Computed properties of Ga3Al3NAs5 (Pm)

The starting structure is that of GaAs (F-43m), with 1/6 of the As replaced by N and 1/2 of the Ga replaced by Al in one ordered arrangement.

Structure relaxed by PBEsol in the program VASP. Relaxed separately: the machine-learned potential PET-MAD-S 1.6.

Computing times, on virtual CPUs of a shared server
Method | k-points | One run
PBEsol (VASP) | 6×8×3 | 3.2 min on 4 CPUs
PET-MAD-S 1.6 | n/a | under 1 s on 1 CPU
One run is the wall time to compute the 12-atom cell from scratch, at fixed geometry with those k-points, plus any analysis of its bands, orbitals and charges, which differs between methods.

The density of states is a broadened average over interpolated bands, and can be 20% or more from the value at the Fermi level itself.

Property | Method and value
Formation energy (eV/atom) | PBEsol gives −0.375, PET-MAD-S 1.6 gives −0.497
Volume per atom (Å³) | PBEsol gives 20.27, PET-MAD-S 1.6 gives 20.34
Bulk modulus (GPa) | PET-MAD-S 1.6 gives 76
Density of states within 0.4 eV of E_F (states/eV per atom) | PBEsol gives 0.04

It has no band gap in PBEsol.

At 0 K, PET-MAD-S 1.6 finds no imaginary vibration in a supercell of 48 atoms.

data_Ga3Al3NAs5
_symmetry_space_group_name_H-M 'Pm'
_symmetry_Int_Tables_number 6
_cell_length_a 5.388
_cell_length_b 3.849
_cell_length_c 11.727
_cell_angle_alpha 90
_cell_angle_beta 90.14
_cell_angle_gamma 90
loop_
_atom_site_label
_atom_site_fract_x
_atom_site_fract_y
_atom_site_fract_z
N1 0.2581 0.5 0.3357
Al1 0.9817 0 0.0071
Al2 0.476 0.5 0.4658
Al3 0.0857 0 0.3348
Ga1 0.9801 0 0.6591
Ga2 0.4822 0.5 0.1986
Ga3 0.4795 0.5 0.8328
As1 0.7545 0 0.4807
As2 0.758 0 0.186
As3 0.2507 0.5 0.0148
As4 0.7441 0 0.8326
As5 0.2493 0.5 0.6519